Crystal record: RuAg4 (P-1)

RuAg4 was modelled from CoCu4 (I4/m; itself made from Cu by substitution) by replacing Cu by Ag, then replacing Co by Ru.

Structure relaxed by PBEsol in a DFT program. Also run on that structure: r2SCAN.

Computing times, on virtual CPUs of a shared Intel Xeon (Granite Rapids) server
Method | k-points | One run
PBEsol | 7×7×5 | 2.2 min on 8 CPUs
r2SCAN | 7×7×5 | 2.6 min on 8 CPUs
One run is the wall time to compute the 10-atom cell from scratch, at fixed geometry with those k-points, plus any analysis of its bands, orbitals and charges, which differs between methods.

To within 0.02 Å, the relaxed crystal has the higher symmetry I4/m. In a test of crystals so near a higher symmetry, about one in twenty had stopped over 1 meV per atom short of its minimum. The density of states is a broadened average over interpolated bands, and can be 20% or more from the value at the Fermi level itself. Bulk RuAg4 was computed with one antiparallel order, which can lower its symmetry. At its relaxed geometry under PBEsol, the parallel order ends about 25 meV per magnetic atom lower, so the moment, gap and stability given are not the ground state's.

The crystal is triclinic, P-1 (No. 2), with a = 4.036 Å, b = 4.890 Å, c = 4.891 Å, α = 80.3°, β = 65.7°, γ = 65.7°. Its sites are Ru 1a (0, 0, 0); Ag 2i (0.603, 0.600, 0.195), 2i (0.202, 0.196, 0.400).

Property | PBEsol | r2SCAN
Formation energy (eV/atom) | 0.428 | n/a
Volume per atom (Å³) | 16.04 | n/a
Density of states within 0.4 eV of E_F (states/eV per atom) | 0.84 | 0.54

It has no band gap in PBEsol, and the states at the Fermi level are mainly Ru d. The machine-learned potential SevenNet-0 has no result, as its cell changes shape by over a third as it relaxes.

In PBEsol it is unstable against its elements.